Relaxed structures: PtSi

In PtSi, one Si atom in 16 was replaced by Ag or Cd. All runs used one cell of 32 atoms, in which the atoms and the lattice relaxed.

PtSi (Pnma), relaxed in optPBE-vdW (VASP):
{"group": "Pnma", "cell": {"a": 5.73, "b": 3.639, "c": 6.02}, "sites": [["Pt", "4c", 0.0088, 0.75, 0.1949], ["Si", "4c", 0.18, 0.25, 0.4171]]}

Ag substituting for Si in PtSi (Pnma), 1 in 16, relaxed in r2SCAN (our DFT code):
32
Lattice="-5.6096 0 -5.9943 5.6602 0 -6.042 -5.6349 -7.1617 0.0239" pbc="T T T"
Pt -0.03 -0.912 -10.828
Pt -2.882 -4.377 -10.194
Si -6.621 -6.266 -9.473
Si -0.984 -2.758 -9.527
Si -4.609 -4.455 -8.507
Si 1.026 -0.917 -8.531
Pt -8.363 -6.266 -7.767
Pt -2.735 -2.688 -7.82
Pt -2.899 -6.266 -7.686
Pt 0.082 -2.775 -7.26
Pt -5.631 -6.266 -7.175
Pt -5.553 -2.596 -7.236
Si -1.752 -4.524 -6.52
Si 3.882 -0.847 -6.544
Si -7.41 -4.46 -6.415
Si -1.775 -0.911 -6.438
Si -3.775 -2.71 -5.562
Si 1.86 -2.661 -5.586
Si -3.869 -6.266 -5.465
Si -9.377 -6.266 -5.404
Pt -5.513 -4.315 -4.968
Pt 0.122 -1.056 -4.992
Pt -0.055 -4.459 -4.81
Pt -2.907 -0.994 -4.176
Pt 2.835 -0.874 -4.156
Pt -2.8 -4.497 -4.132
Ag -6.665 -6.266 -3.519
Si -1.009 -2.614 -3.509
Si -4.664 -4.565 -2.574
Si 0.971 -0.806 -2.598
Pt -2.76 -2.683 -1.802
Pt -5.493 -6.266 -1.029

Ag substituting for Si in PtSi (Pnma), 1 in 16, relaxed in PBEsol (our DFT code):
32
Lattice="-5.5784 0 -5.9649 5.6247 0 -6.0087 -5.6016 -7.1437 0.0219" pbc="T T T"
Pt -0.01 -0.918 -10.779
Pt -2.848 -4.374 -10.126
Si -0.98 -2.753 -9.482
Si -6.58 -6.251 -9.437
Si -4.588 -4.441 -8.452
Si 1.014 -0.917 -8.474
Pt -2.745 -2.673 -7.793
Pt -8.339 -6.251 -7.743
Pt -2.897 -6.251 -7.682
Pt 0.057 -2.772 -7.209
Pt -5.545 -2.586 -7.187
Pt -5.615 -6.251 -7.13
Si -1.751 -4.512 -6.496
Si 3.851 -0.846 -6.518
Si -7.37 -4.453 -6.393
Si -1.768 -0.905 -6.415
Si -3.751 -2.694 -5.525
Si 1.851 -2.664 -5.547
Si -9.324 -6.251 -5.367
Si -3.84 -6.251 -5.436
Pt -5.468 -4.312 -4.952
Pt 0.133 -1.046 -4.974
Pt -0.034 -4.439 -4.792
Pt -2.765 -4.483 -4.108
Pt -2.871 -0.984 -4.14
Pt 2.837 -0.875 -4.13
Ag -6.596 -6.251 -3.501
Si -1.003 -2.605 -3.495
Si -4.642 -4.562 -2.557
Si 0.96 -0.795 -2.579
Pt -2.768 -2.685 -1.806
Pt -5.49 -6.251 -1.002

Ag substituting for Si in PtSi (Pnma), 1 in 16, relaxed in optPBE-vdW (VASP):
32
Lattice="-5.7128 0 -6.0561 5.7703 0 -6.11 -5.7415 -7.2311 0.0269" pbc="T T T"
Pt -0.039 -0.919 -10.939
Pt -2.945 -4.419 -10.304
Si -6.755 -6.327 -9.574
Si -1.013 -2.788 -9.637
Si -4.687 -4.494 -8.591
Si 1.054 -0.929 -8.618
Pt -2.769 -2.715 -7.892
Pt -8.504 -6.327 -7.836
Pt -2.954 -6.327 -7.758
Pt -5.73 -6.327 -7.257
Pt 0.102 -2.812 -7.349
Pt -5.64 -2.611 -7.322
Si -1.768 -4.573 -6.6
Si 3.974 -0.85 -6.627
Si -7.538 -4.502 -6.478
Si -1.797 -0.921 -6.505
Si -3.852 -2.741 -5.618
Si 1.89 -2.683 -5.645
Si -9.556 -6.327 -5.45
Si -3.951 -6.327 -5.517
Pt -5.618 -4.356 -5.02
Pt 0.123 -1.068 -5.047
Pt -0.068 -4.505 -4.856
Pt -2.858 -4.542 -4.174
Pt -2.974 -1.004 -4.221
Pt 2.883 -0.881 -4.201
Ag -6.804 -6.327 -3.553
Si -1.042 -2.635 -3.554
Si -4.739 -4.614 -2.6
Si 1.002 -0.809 -2.627
Pt -2.798 -2.709 -1.809
Pt -5.575 -6.327 -1.045

Ag substituting for Si in PtSi (Pnma), 1 in 16, relaxed in HSE06 (our DFT code):
32
Lattice="-5.5921 0 -5.9691 5.6446 0 -6.0186 -5.6183 -7.1368 0.0248" pbc="T T T"
Pt -0.024 -0.912 -10.792
Pt -2.873 -4.364 -10.139
Si -0.979 -2.75 -9.49
Si -6.593 -6.245 -9.438
Si -4.602 -4.436 -8.464
Si 1.016 -0.917 -8.489
Pt -2.734 -2.669 -7.795
Pt -8.338 -6.245 -7.742
Pt -2.899 -6.245 -7.673
Pt 0.075 -2.772 -7.224
Pt -5.543 -2.58 -7.199
Pt -5.618 -6.245 -7.135
Si -1.751 -4.51 -6.502
Si 3.867 -0.843 -6.527
Si -7.387 -4.447 -6.385
Si -1.769 -0.906 -6.41
Si 1.861 -2.657 -5.561
Si -3.758 -2.696 -5.536
Si -9.348 -6.245 -5.37
Si -3.85 -6.245 -5.442
Pt -5.489 -4.294 -4.954
Pt 0.13 -1.058 -4.979
Pt -0.051 -4.44 -4.799
Pt -2.784 -4.482 -4.111
Pt -2.9 -0.989 -4.145
Pt 2.835 -0.87 -4.136
Ag -6.632 -6.245 -3.512
Si -1.006 -2.602 -3.496
Si -4.645 -4.553 -2.561
Si 0.973 -0.799 -2.586
Pt -2.76 -2.684 -1.801
Pt -5.476 -6.245 -1.016

Cd substituting for Si in PtSi (Pnma), 1 in 16, relaxed in r2SCAN (our DFT code):
32
Lattice="-5.6339 0 -5.9886 5.6806 0 -6.0329 -5.6573 -7.1886 0.0222" pbc="T T T"
Pt -0.038 -0.896 -10.824
Pt -2.914 -4.398 -10.185
Si -6.649 -6.29 -9.464
Si -0.989 -2.743 -9.512
Si -4.639 -4.474 -8.494
Si 1.018 -0.918 -8.516
Pt -8.382 -6.29 -7.755
Pt -2.749 -2.689 -7.821
Pt -2.917 -6.29 -7.693
Pt -5.649 -6.29 -7.153
Pt 0.075 -2.768 -7.239
Pt -5.582 -2.623 -7.216
Si -1.768 -4.537 -6.52
Si 3.889 -0.854 -6.543
Si -7.434 -4.469 -6.413
Si -1.777 -0.922 -6.435
Si -3.787 -2.726 -5.559
Si 1.87 -2.665 -5.582
Si -3.879 -6.29 -5.455
Si -9.441 -6.29 -5.414
Pt 0.107 -1.072 -4.955
Pt -5.551 -4.32 -4.933
Pt -0.062 -4.495 -4.813
Pt -2.938 -0.993 -4.174
Pt 2.847 -0.877 -4.16
Pt -2.81 -4.514 -4.138
Cd -6.716 -6.29 -3.546
Si -1.012 -2.649 -3.501
Si 1.028 -0.852 -2.559
Si -4.63 -4.539 -2.537
Pt -2.772 -2.702 -1.81
Pt -5.517 -6.29 -1.068

Cd substituting for Si in PtSi (Pnma), 1 in 16, relaxed in PBEsol (our DFT code):
32
Lattice="-5.604 0 -5.9599 5.6459 0 -5.9997 -5.6249 -7.1701 0.0199" pbc="T T T"
Pt -0.018 -0.903 -10.777
Pt -2.88 -4.388 -10.121
Si -0.987 -2.739 -9.469
Si -6.61 -6.274 -9.429
Si 1.007 -0.918 -8.461
Si -4.618 -4.46 -8.441
Pt -2.762 -2.678 -7.794
Pt -8.36 -6.274 -7.732
Pt -2.919 -6.274 -7.682
Pt 0.047 -2.764 -7.188
Pt -5.578 -2.614 -7.168
Pt -5.637 -6.274 -7.109
Si -1.764 -4.526 -6.496
Si 3.861 -0.851 -6.516
Si -7.395 -4.46 -6.393
Si -1.77 -0.918 -6.413
Si -3.766 -2.713 -5.525
Si 1.859 -2.665 -5.545
Si -9.389 -6.274 -5.379
Si -3.854 -6.274 -5.424
Pt -5.505 -4.32 -4.916
Pt 0.12 -1.058 -4.936
Pt -0.039 -4.475 -4.797
Pt -2.774 -4.5 -4.113
Pt -2.901 -0.989 -4.141
Pt 2.851 -0.877 -4.133
Cd -6.66 -6.274 -3.53
Si -1.008 -2.638 -3.489
Si -4.605 -4.532 -2.518
Si 1.02 -0.846 -2.538
Pt -2.783 -2.699 -1.814
Pt -5.513 -6.274 -1.045

Cd substituting for Si in PtSi (Pnma), 1 in 16, relaxed in optPBE-vdW (VASP):
32
Lattice="-5.7278 0 -6.047 5.7793 0 -6.0955 -5.7535 -7.2773 0.0242" pbc="T T T"
Pt -0.048 -0.905 -10.929
Pt -2.973 -4.45 -10.29
Si -6.772 -6.368 -9.563
Si -1.016 -2.776 -9.617
Si -4.708 -4.528 -8.571
Si 1.045 -0.929 -8.595
Pt -2.781 -2.723 -7.89
Pt -8.511 -6.368 -7.821
Pt -2.967 -6.368 -7.76
Pt 0.091 -2.808 -7.322
Pt -5.662 -2.65 -7.298
Pt -5.739 -6.368 -7.228
Si -1.784 -4.597 -6.596
Si 3.97 -0.861 -6.621
Si -7.55 -4.524 -6.478
Si -1.797 -0.934 -6.503
Si -3.858 -2.765 -5.61
Si 1.896 -2.693 -5.634
Si -9.608 -6.368 -5.454
Si -3.955 -6.368 -5.501
Pt -5.648 -4.369 -4.984
Pt 0.105 -1.089 -5.008
Pt -0.074 -4.553 -4.858
Pt -2.864 -4.573 -4.177
Pt -2.998 -1.008 -4.219
Pt 2.89 -0.885 -4.201
Cd -6.837 -6.368 -3.581
Si -1.042 -2.682 -3.546
Si -4.697 -4.599 -2.556
Si 1.057 -0.859 -2.581
Pt -2.806 -2.735 -1.819
Pt -5.592 -6.368 -1.079

Cd substituting for Si in PtSi (Pnma), 1 in 16, relaxed in HSE06 (our DFT code):
32
Lattice="-5.6211 0 -5.9671 5.6689 0 -6.0124 -5.645 -7.1555 0.0227" pbc="T T T"
Pt -0.035 -0.896 -10.795
Pt -2.909 -4.379 -10.136
Si -0.986 -2.734 -9.48
Si -6.628 -6.261 -9.434
Si -4.636 -4.449 -8.457
Si 1.009 -0.917 -8.48
Pt -2.749 -2.67 -7.799
Pt -8.362 -6.261 -7.734
Pt -2.925 -6.261 -7.681
Pt 0.069 -2.762 -7.208
Pt -5.576 -2.604 -7.185
Pt -5.643 -6.261 -7.118
Si -1.767 -4.52 -6.505
Si 3.878 -0.847 -6.528
Si -7.418 -4.449 -6.387
Si -1.773 -0.918 -6.41
Si 1.871 -2.657 -5.562
Si -3.774 -2.709 -5.539
Si -9.418 -6.261 -5.388
Si -3.865 -6.261 -5.437
Pt -5.53 -4.299 -4.925
Pt 0.115 -1.068 -4.947
Pt -0.059 -4.471 -4.805
Pt -2.797 -4.493 -4.118
Pt -2.933 -0.987 -4.146
Pt 2.848 -0.873 -4.141
Cd -6.692 -6.261 -3.534
Si -1.01 -2.632 -3.491
Si 1.029 -0.844 -2.55
Si -4.616 -4.523 -2.528
Pt -2.773 -2.697 -1.809
Pt -5.501 -6.261 -1.056
